Tetragonal AgCuMn2As2 from first principles

The starting structure is that of CuMnAs (P4/nmm), with 1/2 of the Cu replaced by Ag in one ordered arrangement.

PBEsol: plane-wave DFT (VASP), gave the structure
SevenNet-l3i5: machine-learned potential, relaxed for itself

Computing times, on virtual CPUs of a shared server
Method | k-points | One run
PBEsol (VASP) | 10×10×5 | 3.4 min on 1 CPU
SevenNet-l3i5 | n/a | under 1 s on 1 CPU
One run is the wall time to compute the 6-atom cell from scratch, at fixed geometry with those k-points, plus any analysis of its bands, orbitals and charges, which differs between methods.

A machine-learned potential finds that this structure, once disturbed, distorts and gains at least 65 meV per atom. The density of states is a broadened average over interpolated bands, and can be 20% or more from the value at the Fermi level itself. The formation energy's elemental references include antiferromagnetic fcc Mn. The spins were started parallel, and another order may lie lower.

{"space_group": "P-4m2 (No. 115)", "abc_angstrom": [3.653, 3.653, 6.693], "angles": [90, 90, 90], "sites": [["Mn", "2g", 0, 0.5, 0.1658], ["Cu", "1d", 0, 0, 0.5], ["As", "2g", 0.5, 0, 0.1971], ["Ag", "1c", 0.5, 0.5, 0.5]]}

At 0 K, SevenNet-l3i5 finds it unstable, with imaginary vibration at the zone centre (down to 46i cm⁻¹). In PBEsol it is unstable against its elements.

Property | Method and value
Formation energy (eV/atom) | PBEsol gives 0.100, SevenNet-l3i5 gives 0.029
Spin moment per atom (μB) | PBEsol gives 1.08
Volume per atom (Å³) | PBEsol gives 14.88, SevenNet-l3i5 gives 16.09
Density of states at E_F (states/eV per atom) | PBEsol gives 0.57

It has no band gap in PBEsol.